Relaxed structures: TlGaS2

In TlGaS2, every Tl atom was replaced by Na, Ag, Au or Hg. Each began in the structure of TlGaS2, and the atoms and the lattice relaxed within its symmetry.

AgGaS2 (P-6m2), unstable to distortion according to a learned potential, relaxed in PBE+D3(BJ):
{"group": "P-6m2", "cell": {"a": 3.782, "c": 14.724}, "sites": [["Ag", "2i", "2/3", "1/3", 0.0964], ["Ga", "2g", 0, 0, 0.4163], ["S", "2g", 0, 0, 0.1522], ["S", "2i", "2/3", "1/3", 0.3501]]}

AuGaS2 (P-6m2), held on the lattice of TlGaS2, relaxed in PBE+D3(BJ):
{"group": "P-6m2", "cell": {"a": 3.779, "c": 15.872}, "sites": [["Au", "2i", "2/3", "1/3", 0.0927], ["Ga", "2g", 0, 0, 0.4221], ["S", "2g", 0, 0, 0.139], ["S", "2i", "2/3", "1/3", 0.3586]]}
